Relaxed structures: Ru2CoNiSi8

In Ru2CoNiSi8, a fraction x of the Ru atoms was replaced by V. Every composition used one cell of 12 atoms with 2 of these sites, and the atoms and the lattice relaxed.

Ru2CoNiSi8 (C2/m), relaxed in PBEsol (CP2K):
{"group": "C2/m", "cell": {"a": 13.904, "b": 3.823, "c": 6.324, "beta": 100.63}, "sites": [["Co", "2d", 0, 0.5, 0.5], ["Ni", "2a", 0, 0, 0], ["Ru", "4i", 0.2486, 0.5, 0.2864], ["Si", "4i", 0.0598, 0, 0.6861], ["Si", "4i", 0.0645, 0.5, 0.1863], ["Si", "4i", 0.1591, 0.5, 0.5735], ["Si", "4i", 0.1818, 0, 0.0547]]}

VRuCoNiSi8 (Cm), relaxed in PBEsol (CP2K):
{"group": "Cm", "cell": {"a": 14.326, "b": 3.678, "c": 6.368, "beta": 99.25}, "sites": [["Co", "2a", 0.002, 0.5, 0.5087], ["Ni", "2a", 0.4986, 0.5, 0.0013], ["Ru", "2a", 0.2514, 0, 0.7065], ["Si", "2a", 0.0621, 0, 0.6919], ["Si", "2a", 0.0694, 0.5, 0.192], ["Si", "2a", 0.1568, 0.5, 0.562], ["Si", "2a", 0.176, 0, 0.0424], ["Si", "2a", 0.3194, 0.5, 0.9483], ["Si", "2a", 0.3476, 0, 0.4359], ["Si", "2a", 0.4306, 0, 0.814], ["Si", "2a", 0.4365, 0.5, 0.3118], ["V", "2a", 0.2497, 0.5, 0.2854]]}

V2CoNiSi8 (C2/m), relaxed in PBEsol (CP2K):
{"group": "C2/m", "cell": {"a": 14.734, "b": 3.618, "c": 6.276, "beta": 98.15}, "sites": [["Co", "2d", 0, 0.5, 0.5], ["Ni", "2a", 0, 0, 0], ["Si", "4i", 0.0673, 0, 0.6855], ["Si", "4i", 0.0675, 0.5, 0.1931], ["Si", "4i", 0.1561, 0, 0.0511], ["Si", "4i", 0.157, 0.5, 0.5532], ["V", "4i", 0.2494, 0.5, 0.2448]]}
